Ge2TiCl8 (C2/m)

This crystal was built from Sn2HfF8 (C2/m) by replacing Hf by Ti, then replacing Sn by Ge, then replacing F by Cl.

Structure relaxed by r2SCAN+rVV10 in our DFT code. Also run on that structure: the hybrid HSE06 (VASP). Relaxed separately: rVV10 (our DFT code).

Computing times, on virtual CPUs of a shared AMD EPYC server
Method | k-points | One run
r2SCAN+rVV10 (our DFT code) | 4×4×4 | 64 s on 1 CPU
r2SCAN+rVV10 (VASP) | 4×4×4 | not given
rVV10 (our DFT code) | 4×4×4 | 42 s on 1 CPU
GLLB-SC (GPAW) | 4×4×4 | not given
TASK (VASP) | 4×4×4 | not given
HSE06 (VASP) | 2×2×2 | not given
One run is the wall time to compute the 11-atom cell from scratch, at fixed geometry with those k-points, plus any analysis of its bands, orbitals and charges, which differs between methods.

An atom moved by 1.0 Å as the cell relaxed, so its bonds may not be those that it was built with. The cell's proportions changed by 87% as it relaxed. A machine-learned potential finds that this structure, once disturbed, distorts and gains at least 12 meV per atom.

data_Ge2TiCl8
_symmetry_space_group_name_H-M 'C2/m'
_symmetry_Int_Tables_number 12
_cell_length_a 11.522
_cell_length_b 8.484
_cell_length_c 7.811
_cell_angle_alpha 90
_cell_angle_beta 132.16
_cell_angle_gamma 90
loop_
_atom_site_label
_atom_site_fract_x
_atom_site_fract_y
_atom_site_fract_z
Cl1 0.0457 0 0.7525
Cl2 0.4549 0 0.1651
Cl3 0.2007 0.1886 0.2368
Ge1 0.7009 0 0.2412
Ti1 0 0 0

Property | Method and value
Band gap (eV) | r2SCAN+rVV10 gives 1.57, HSE06 gives 2.34, rVV10 gives 1.37
Formation energy (eV/atom) | r2SCAN+rVV10 gives −1.340, rVV10 gives −1.338
Volume per atom (Å³) | r2SCAN+rVV10 gives 25.73, rVV10 gives 26.31
Harmonic-mean hole mass (m_e) | r2SCAN+rVV10 gives 0.63

In r2SCAN+rVV10 the gap is direct; the valence edge is mainly Cl p and Ge s; the conduction edge is mainly Ti d. Local-orbital LDA in the program SIESTA disagrees on the volume per atom, giving 23.61 Å³. The hybrid M05-2X in the program VASP has no result, as it failed a test of convergence.

At 0 K, r2SCAN+rVV10 finds it unstable, with imaginary vibration at the zone centre (down to 96i cm⁻¹).